Relaxed structures: Li7Mn4CoO12

In Li7Mn4CoO12, every Co atom was replaced by Rh or Ir. Each began in the structure of Li7Mn4CoO12, and the atoms and the lattice relaxed within its symmetry.

Li7Mn4CoO12 (C2), spin-polarized, not the ground state, relaxed in r2SCAN (VASP):
{"group": "C2", "cell": {"a": 5.05, "b": 8.455, "c": 9.577, "beta": 98.0}, "sites": [["Co", "2b", 0, 0.1667, 0.5], ["Li", "2a", 0, 0.3344, 0], ["Li", "4c", 0.2142, 0.1699, 0.2437], ["Li", "4c", 0.2434, 0.4964, 0.2485], ["Li", "4c", 0.2459, 0.834, 0.2461], ["Mn", "2a", 0, 0.0001, 0], ["Mn", "2a", 0, 0.6654, 0], ["Mn", "2b", 0, 0.4976, 0.5], ["Mn", "2b", 0, 0.8359, 0.5], ["O", "4c", 0.1004, 0.3328, 0.3789], ["O", "4c", 0.101, 0.0009, 0.3807], ["O", "4c", 0.1098, 0.8326, 0.8878], ["O", "4c", 0.1401, 0.6666, 0.3935], ["O", "4c", 0.1513, 0.155, 0.8897], ["O", "4c", 0.1518, 0.5116, 0.8889]]}

Li7Mn4CoO12 (C2), spin-polarized, not the ground state, relaxed in PBEsol (Quantum ESPRESSO):
{"group": "C2", "cell": {"a": 5.026, "b": 8.42, "c": 9.57, "beta": 98.14}, "sites": [["Co", "2b", 0, 0.1671, 0.5], ["Li", "2a", 0, 0.3338, 0], ["Li", "4c", 0.2169, 0.1694, 0.2423], ["Li", "4c", 0.2412, 0.4967, 0.2461], ["Li", "4c", 0.2466, 0.8335, 0.2437], ["Mn", "2a", 0, 0, 0], ["Mn", "2a", 0, 0.6655, 0], ["Mn", "2b", 0, 0.4974, 0.5], ["Mn", "2b", 0, 0.8365, 0.5], ["O", "4c", 0.1013, 0.333, 0.3797], ["O", "4c", 0.1026, 0.0013, 0.3819], ["O", "4c", 0.1098, 0.8326, 0.8874], ["O", "4c", 0.141, 0.6668, 0.3944], ["O", "4c", 0.1501, 0.1554, 0.8894], ["O", "4c", 0.1504, 0.5112, 0.8886]]}

Li7Mn4RhO12 (C2), spin-polarized, relaxed in PBEsol (Quantum ESPRESSO):
{"group": "C2", "cell": {"a": 5.053, "b": 8.536, "c": 9.659, "beta": 98.3}, "sites": [["Li", "2a", 0, 0.3342, 0], ["Li", "4c", 0.2256, 0.1702, 0.2425], ["Li", "4c", 0.2427, 0.4954, 0.2443], ["Li", "4c", 0.2465, 0.8369, 0.242], ["Mn", "2a", 0, 0.001, 0], ["Mn", "2a", 0, 0.6666, 0], ["Mn", "2b", 0, 0.4978, 0.5], ["Mn", "2b", 0, 0.833, 0.5], ["O", "4c", 0.101, 0.3413, 0.3734], ["O", "4c", 0.1019, 0.9901, 0.376], ["O", "4c", 0.1086, 0.8333, 0.8899], ["O", "4c", 0.1201, 0.6654, 0.3882], ["O", "4c", 0.15, 0.1548, 0.8903], ["O", "4c", 0.1511, 0.5133, 0.8907], ["Rh", "2b", 0, 0.166, 0.5]]}

Li7Mn4IrO12 (C2), spin-polarized, relaxed in PBEsol (Quantum ESPRESSO):
{"group": "C2", "cell": {"a": 5.051, "b": 8.553, "c": 9.684, "beta": 98.31}, "sites": [["Ir", "2b", 0, 0.1662, 0.5], ["Li", "2a", 0, 0.3341, 0], ["Li", "4c", 0.226, 0.1705, 0.2415], ["Li", "4c", 0.2419, 0.4944, 0.243], ["Li", "4c", 0.2459, 0.8382, 0.241], ["Mn", "2a", 0, 0.001, 0], ["Mn", "2a", 0, 0.6667, 0], ["Mn", "2b", 0, 0.4976, 0.5], ["Mn", "2b", 0, 0.8323, 0.5], ["O", "4c", 0.1006, 0.3419, 0.3716], ["O", "4c", 0.1016, 0.9893, 0.3749], ["O", "4c", 0.1087, 0.8333, 0.8903], ["O", "4c", 0.1193, 0.6652, 0.3875], ["O", "4c", 0.1497, 0.1547, 0.8904], ["O", "4c", 0.1509, 0.5134, 0.891]]}
